Relaxed structures: IrNi3Ge2Si2

Biaxial strain was applied to IrNi3Ge2Si2 in the (001) plane. Positive strain is tensile. Indices refer to the conventional cell of the ordered crystal (Pm). The atoms and the rest of the lattice relaxed, so that the only stress is the imposed one.

IrNi3Ge2Si2 (Pm), relaxed in PBE (GPAW):
{"group": "Pm", "cell": {"a": 5.347, "b": 3.439, "c": 5.923, "beta": 90.01}, "sites": [["Ge", "1a", 0.177, 0, 0.4182], ["Ge", "1b", 0.8127, 0.5, 0.5999], ["Ir", "1b", 0.5023, 0.5, 0.2973], ["Ni", "1a", 0.0131, 0, 0.8181], ["Ni", "1a", 0.4973, 0, 0.7036], ["Ni", "1b", 0.9944, 0.5, 0.1768], ["Si", "1a", 0.6868, 0, 0.0693], ["Si", "1b", 0.3164, 0.5, 0.9168]]}

IrNi3Ge2Si2 (Pm), +1% biaxial strain in the (001) plane, relaxed in PBE (GPAW):
{"group": "Pm", "cell": {"a": 5.4, "b": 3.474, "c": 5.862, "beta": 90.12}, "sites": [["Ge", "1a", 0.1779, 0, 0.584], ["Ge", "1b", 0.8134, 0.5, 0.3988], ["Ir", "1b", 0.5023, 0.5, 0.7017], ["Ni", "1a", 0.0131, 0, 0.1811], ["Ni", "1a", 0.497, 0, 0.2974], ["Ni", "1b", 0.9939, 0.5, 0.8232], ["Si", "1a", 0.686, 0, 0.929], ["Si", "1b", 0.3164, 0.5, 0.0848]]}

IrNi3Ge2Si2 (Pm), +2% biaxial strain in the (001) plane, relaxed in PBE (GPAW):
{"group": "Pm", "cell": {"a": 5.453, "b": 3.508, "c": 5.798, "beta": 90.24}, "sites": [["Ge", "1a", 0.1788, 0, 0.5864], ["Ge", "1b", 0.8139, 0.5, 0.3973], ["Ir", "1b", 0.5025, 0.5, 0.7009], ["Ni", "1a", 0.0131, 0, 0.18], ["Ni", "1a", 0.4965, 0, 0.2983], ["Ni", "1b", 0.9936, 0.5, 0.8231], ["Si", "1a", 0.6853, 0, 0.9273], ["Si", "1b", 0.3162, 0.5, 0.0867]]}

IrNi3Ge2Si2 (Pm), +3% biaxial strain in the (001) plane, relaxed in PBE (GPAW):
{"group": "Pm", "cell": {"a": 5.507, "b": 3.543, "c": 5.735, "beta": 90.35}, "sites": [["Ge", "1a", 0.1797, 0, 0.5888], ["Ge", "1b", 0.8144, 0.5, 0.3957], ["Ir", "1b", 0.5028, 0.5, 0.7003], ["Ni", "1a", 0.0132, 0, 0.1789], ["Ni", "1a", 0.4959, 0, 0.2991], ["Ni", "1b", 0.9933, 0.5, 0.823], ["Si", "1a", 0.6847, 0, 0.9255], ["Si", "1b", 0.316, 0.5, 0.0888]]}

IrNi3Ge2Si2 (Pm), +3% biaxial strain in the (001) plane, other dimensions held, relaxed in PBE (GPAW):
{"group": "Pm", "cell": {"a": 5.507, "b": 3.543, "c": 5.923, "beta": 90.02}, "sites": [["Ge", "1a", 0.1829, 0, 0.4144], ["Ge", "1b", 0.8112, 0.5, 0.6004], ["Ir", "1b", 0.505, 0.5, 0.2954], ["Ni", "1a", 0.0097, 0, 0.8183], ["Ni", "1a", 0.4945, 0, 0.7051], ["Ni", "1b", 0.9962, 0.5, 0.1778], ["Si", "1a", 0.6865, 0, 0.0732], ["Si", "1b", 0.3141, 0.5, 0.9155]]}
